Crystal record: TiSiO4 (I41md)

TiSiO4 was built from SiO2 (P42/mnm) by replacing 50% of the Si by Ti in an ordered pattern.

Method
Structure relaxed by PBE in the program VASP. Also run on that structure: the hybrid HSE03 (VASP) and PBEsol+U (Quantum ESPRESSO; U = 2 eV on Ti 3d with atomic projectors).

Computing times, on virtual CPUs of a shared server
Method | k-points | One run
PBE (VASP) | 6×6×6 | not given
PBEsol+U (Quantum ESPRESSO) | 6×6×6 | 3.3 min on 1 CPU
r2SCAN (VASP) | 6×6×6 | not given
HSE03 (VASP) | 3×3×3 | not given
One run is the wall time to compute the 12-atom cell from scratch, at fixed geometry with those k-points, plus any analysis of its bands, orbitals and charges, which differs between methods.

A machine-learned potential finds that this structure, once disturbed, distorts and gains at least 5 meV per atom.

Structure
The crystal is tetragonal (I41md). Its primitive cell in POSCAR format:
TiSiO4
1.0
4.4163 0 2.8763
0 4.4163 2.8763
-4.4163 0 2.8763
O Ti Si
8 2 2
Direct
0.9804 0.6937 0.2868
0.5227 0.6915 0.8312
0.9641 0.8085 0.7727
0.4241 0.8063 0.2304
0.9804 0.3063 0.6741
0.5227 0.3085 0.2141
0.5812 0.1915 0.7727
0.0368 0.1937 0.2304
0.2481 0.5 0.7481
0.4981 0 0.4981
0.7457 0.5 0.2457
0.9957 0 0.9957

Ti has 6 O at 1.93 to 1.98 Å; Si has 6 O at 1.75 to 1.92 Å.

Properties
Band gap (eV): PBE gives 1.56, HSE03 gives 3.01, PBEsol+U gives 1.88
Formation energy (eV/atom): PBE gives −2.750
Volume per atom (Å³): PBE gives 9.35
Harmonic-mean electron mass (m_e): PBEsol+U gives 2.248
Harmonic-mean hole mass (m_e): PBEsol+U gives 1.59

In PBE the gap is direct in this ordered cell; the valence edge is mainly O p; the conduction edge is mainly Ti d.

Stability
At 0 K, PBE finds it unstable, with imaginary vibration at the zone centre (down to 101i cm⁻¹).